Computed properties of TiWTaC3 (C2/c)

TiWTaC3 was built from TiWTaC3 (Imm2; itself made from TaC by substitution) by rearranging the Ti and Ta atoms into a pattern of space group C2/c.

Structure relaxed by PBEsol in the program GPAW. Relaxed separately: the machine-learned potential PET-OMat-S.

Computing times, on virtual CPUs of a shared server
Method | k-points | One run
PBEsol (GPAW) | 7×6×7 | 2.4 min on 6 CPUs
r2SCAN (VASP) | 7×6×7 | not given
PET-OMat-S | n/a | under 1 s on 1 CPU
One run is the wall time to compute the 12-atom cell from scratch, at fixed geometry with those k-points, plus any analysis of its bands, orbitals and charges, which differs between methods.

The density of states is a broadened average over interpolated bands, and can be 20% or more from the value at the Fermi level itself. The formation energy's elemental references include diamond-cubic C. The k-mesh alone can make changes of about 3% in the density of states, so its trend here is hardly resolved.

The crystal is monoclinic, C2/c (No. 15), with a = 5.330 Å, b = 9.258 Å, c = 5.339 Å, β = 109.5°. Its sites are C 8f (0.245, 0.083, 0.001), 4d (1/4, 3/4, 0); Ti 4e (0, 0.083, 1/4); Ta 4e (0, 0.417, 1/4); W 4e (0, 0.248, 3/4).

Method | Formation energy (eV/atom) | Volume per atom (Å³) | Density of states within 0.4 eV of E_F (states/eV per atom)
PBEsol | −0.559 | 10.35 | 0.36
PET-OMat-S | −0.510 | 10.63 | n/a

It has no band gap in PBEsol.

At 0 K, PET-OMat-S finds it unstable, with imaginary vibration at the zone centre (down to 81i cm⁻¹).